Relaxed structures: Cs5HF4

One point defect at a time was put into Cs5HF4: Cs vacancy (next to 4 F and 2 H); H interstitial; Cs interstitial. The perfect cell has 30 atoms. Its lattice was held, and the atoms relaxed.

Cs5HF4 (I4/m), relaxed in PBEsol:
{"group": "I4/m", "cell": {"a": 9.487, "c": 6.001}, "sites": [["Cs", "2a", 0, 0, 0], ["Cs", "8h", 0.104, 0.3058, 0.5], ["F", "8h", 0.1023, 0.3002, 0], ["H", "2b", 0, 0, 0.5]]}

A neutral Cs vacancy (next to 4 F and 2 H) in Cs5HF4 (I4/m), 30-atom cell, spin-polarized, relaxed in PBEsol:
{"group": "I4/m", "cell": {"a": 9.487, "c": 18.004}, "sites": [["Cs", "4e", 0, 0, 0.3401], ["Cs", "8h", 0.1264, 0.6841, 0.5], ["Cs", "16i", 0.1047, 0.692, 0.1643], ["F", "8h", 0.112, 0.6663, 0], ["F", "16i", 0.1023, 0.701, 0.3316], ["H", "2b", 0, 0, 0.5], ["H", "4e", 0, 0, 0.1837]]}

A neutral Cs vacancy (next to 4 F and 2 H) in Cs5HF4 (I4/m), 30-atom cell, spin-polarized, relaxed in r2SCAN:
{"group": "I4/m", "cell": {"a": 9.592, "c": 18.193}, "sites": [["Cs", "4e", 0, 0, 0.3397], ["Cs", "8h", 0.1278, 0.6831, 0.5], ["Cs", "16i", 0.1052, 0.6898, 0.1644], ["F", "8h", 0.1128, 0.6655, 0], ["F", "16i", 0.1034, 0.7013, 0.3316], ["H", "2b", 0, 0, 0.5], ["H", "4e", 0, 0, 0.182]]}

A neutral H interstitial in Cs5HF4 (I4/m), 30-atom cell, spin-polarized, relaxed in PBEsol:
31
Lattice="0 9.487 0 9.487 0 0 -4.7435 -4.7435 -9.0021" pbc="T T T"
Cs -0.992 -2.947 -8.987
Cs 2.935 -1.013 -8.987
Cs -2.928 0.98 -8.987
Cs 1.001 2.916 -8.988
F 1.902 -3.776 -8.922
F -3.756 -1.916 -8.923
F 3.764 1.883 -8.923
F -1.896 3.744 -8.924
Cs 4.75 4.726 -8.585
Cs 0 -0.016 -6.321
F -0.982 -2.859 -5.983
F 2.847 -0.999 -5.984
F -2.841 0.968 -5.983
F 0.985 2.829 -5.984
Cs 5.741 -1.828 -5.92
Cs 3.748 1.796 -5.919
Cs -1.809 3.732 -5.919
Cs 1.814 5.725 -5.92
H 4.745 4.728 -5.785
H 0.007 -0.015 -3.409
Cs 2.833 -1.004 -2.952
Cs 6.66 0.973 -2.953
F 3.815 1.814 -2.952
Cs 0.992 2.815 -2.952
F 7.66 3.796 -2.953
Cs 4.747 4.727 -2.953
F 1.833 5.659 -2.952
Cs -0.986 6.64 -2.952
F 5.678 7.641 -2.953
H 0 -0.016 -2.497
H 4.748 4.728 -0.12

A neutral Cs interstitial in Cs5HF4 (I4/m), 30-atom cell, spin-polarized, relaxed in PBEsol:
31
Lattice="0 9.487 0 9.487 0 0 -4.7435 -4.7435 -9.0021" pbc="T T T"
F 1.899 -3.793 -8.994
F -3.827 -1.808 -8.824
Cs 2.739 -0.941 -8.799
Cs 1.076 2.843 -8.831
F -1.95 3.63 -8.778
Cs 4.37 2.319 -6.637
Cs -0.425 -0.306 -6.309
F -1.038 -2.97 -6.119
H 4.773 4.938 -6.127
F -2.849 0.964 -6.03
Cs 1.82 5.683 -5.99
Cs 5.634 -1.852 -5.904
Cs -1.828 3.807 -5.9
F 2.903 -1.254 -5.814
F 0.839 3.045 -5.843
Cs 2.131 1.022 -4.58
H 0.001 -0.007 -3.186
Cs 4.742 4.697 -3.103
Cs -1.033 6.677 -3.104
Cs 6.641 0.931 -2.97
F 4.096 1.999 -3.005
F 1.82 5.61 -2.961
F 7.399 3.843 -2.875
F 5.773 7.59 -2.877
Cs 0.532 3.214 -2.623
Cs 3.057 8.016 -2.56
F 8.665 6.704 -0.296
Cs 0.033 0.18 -0.173
Cs 3.734 1.721 -0.133
H 4.667 4.72 -0.145
Cs 1.902 5.604 -0.023
